Ga2AlNAs2 (Pm)

This crystal was modelled from Ga2AlPAs2 (Pm; itself made from GaAs by substitution) by replacing P by N.

Method
r2SCAN: meta-GGA DFT (our DFT code), gave the structure
HSE06+D3(BJ): hybrid DFT (VASP), at the r2SCAN geometry
PBE: plane-wave DFT (our DFT code), relaxed for itself
MACE-MPA-0: machine-learned potential, relaxed for itself

Computing times, on virtual CPUs of a shared Intel Xeon (Granite Rapids) server
Method | k-points | One run
r2SCAN (our DFT code) | 4×7×3 | 2 min on 2 CPUs
r2SCAN (VASP) | 4×7×3 | not given
PBE (our DFT code) | 4×7×3 | 2.8 min on 1 CPU
HSE06+D3(BJ) (VASP) | 2×4×2 | not given
MACE-MPA-0 | n/a | under 1 s on 1 CPU
One run is the wall time to compute the 12-atom cell from scratch, at fixed geometry with those k-points, plus any analysis of its bands, orbitals and charges, which differs between methods.

The hardness isn't simulated, but is estimated as 0.151 times the shear modulus, by Teter's empirical rule. In tests on known covalent crystals, that was typically within 20% of the measured hardness, and at times 50% off. It leaves out the hardening of real samples by alloying, dopants and other defects.

Structure
Monoclinic, Pm (No. 6), with a = 6.471 Å, b = 3.712 Å, c = 9.086 Å, β = 90.8°
Al 1a (0.389, 0, 0.707), 1b (0.172, 1/2, 0.352)
N 1b (0.508, 1/2, 0.767), 1a (0.658, 0, 0.060)
Ga 1a (0.957, 0, 0.009), 1b (0.529, 1/2, 0.986), 1b (0.788, 1/2, 0.668), 1a (0.655, 0, 0.279)
As 1a (0.999, 0, 0.747), 1b (0.815, 1/2, 0.398), 1a (0.359, 0, 0.440), 1b (0.172, 1/2, 0.088)

Properties
Property | r2SCAN | HSE06+D3(BJ) | PBE | MACE-MPA-0
Band gap (eV) | 0.00 | 0.23 | 0.00 | n/a
Formation energy (eV/atom) | −0.386 | n/a | −0.255 | −0.306
Volume per atom (Å³) | 18.19 | n/a | 18.80 | 18.82
Bulk modulus (GPa) | n/a | n/a | 80 | 71
Vickers hardness estimate (GPa) | n/a | n/a | 6.9 | 4.9
Shear modulus (GPa) | n/a | n/a | 46 | 33

It has no band gap in r2SCAN.

Stability
At 0 K, PBE finds no imaginary vibration at the zone centre.